Relaxed structures: TaVC

One point defect at a time was put into TaVC: C vacancy; V interstitial. The perfect cell has 27 atoms. Its lattice was held, and the atoms relaxed.

A neutral C vacancy in TaVC (P3m1), 27-atom cell, relaxed in PBE (VASP):
{"group": "R3m", "cell": {"a": 9.076, "c": 14.228}, "sites": [["C", "3a", 0, 0, 0.0062], ["C", "3a", 0, 0, 0.3364], ["C", "18c", 0.0001, 0.3321, 0.6716], ["Ta", "9b", 0.1092, 0.5546, 0.9131], ["Ta", "9b", 0.1099, 0.5549, 0.2446], ["Ta", "9b", 0.1109, 0.2218, 0.9143], ["V", "9b", 0.2166, 0.4332, 0.4186], ["V", "9b", 0.2202, 0.1101, 0.4137], ["V", "9b", 0.2205, 0.441, 0.7477]]}

A neutral V interstitial in TaVC (P3m1), 27-atom cell, relaxed in PBE (VASP):
28
Lattice="4.5378 -2.6199 4.7427 4.5378 2.6199 -4.7427 0 5.2399 4.7427" pbc="T T T"
Ta 4.539 0.873 -1.396
Ta 7.6 0.867 -1.392
Ta 1.54 0.899 -1.283
Ta 3.017 3.456 -1.283
Ta 6.095 3.48 -1.314
Ta 4.58 6.089 -1.348
C 7.485 2.562 -0.055
C 3.079 5.254 -0.069
C 4.58 2.605 -0.046
V 6.065 1.677 1.02
V 4.534 4.331 1.027
V 1.904 2.394 1.065
V 8.703 1.485 1.194
V 3.63 1.397 1.389
Ta 3.059 3.461 3.429
Ta 6.074 3.464 3.351
Ta 4.68 0.791 3.729
C 6.082 5.222 4.634
C 1.518 2.617 4.737
C 4.548 2.717 4.688
C 0.015 5.186 4.674
C 3.059 5.211 4.697
V 7.572 4.361 5.749
V 3.034 1.742 5.803
V 1.542 4.388 5.77
V 4.605 4.389 5.763
V 6.09 2.2 5.937
C 4.805 0.719 5.998
